Trigonal V2Pt3SSe9 from first principles

The starting structure is that of PtSe2 (P-3m1), with 2/5 of the Pt replaced by V and 1/10 of the Se replaced by S in one ordered arrangement.

Method
The geometry is from PBE+D3(BJ) (VASP, 500 eV cutoff) under symmetry constraints.

Computing times, on virtual CPUs of a shared server
Method | k-points | One run
PBE+D3(BJ) (VASP) | 11×11×2 | 6.5 min on 12 CPUs
One run is the wall time to compute the 15-atom cell from scratch, at fixed geometry with those k-points, plus any analysis of its bands, orbitals and charges, which differs between methods.

A machine-learned potential finds that this structure, once disturbed, distorts and gains at least 6 meV per atom. The density of states is a broadened average over interpolated bands, and can be 20% or more from the value at the Fermi level itself. The formation energy's elemental references include the S8 molecule. Bulk V2Pt3SSe9 was computed with parallel spins. At its relaxed geometry under PBE+D3(BJ), one antiparallel start ends within 15 meV per magnetic atom, so the true order is left open. The k-mesh alone can make changes of about 3% in the density of states, so its trend here is hardly resolved.

Properties
Property | PBE+D3(BJ)
Formation energy (eV/atom) | −0.466
Spin moment per atom (μB) | 0.17
Volume per atom (Å³) | 19.82
Density of states within 0.4 eV of E_F (states/eV per atom) | 0.48

It has no band gap in PBE+D3(BJ), and the states at the Fermi level are mainly V d.

Structure
The crystal is trigonal (P3m1). Its primitive cell in POSCAR format:
V2Pt3SSe9
1.0
0 3.1594 1.8241
0 -3.1594 1.8241
25.7905 0 0
S V Se Pt
1 2 9 3
Direct
0.3333 0.6667 0.0437
0 0 0.9992
0 0 0.202
0.6667 0.3333 0.1474
0.6667 0.3333 0.3526
0.3333 0.6667 0.2576
0.6667 0.3333 0.5488
0.3333 0.6667 0.4572
0.6667 0.3333 0.7446
0.3333 0.6667 0.6533
0.6667 0.3333 0.9414
0.3333 0.6667 0.8493
0 0 0.4051
0 0 0.601
0 0 0.7968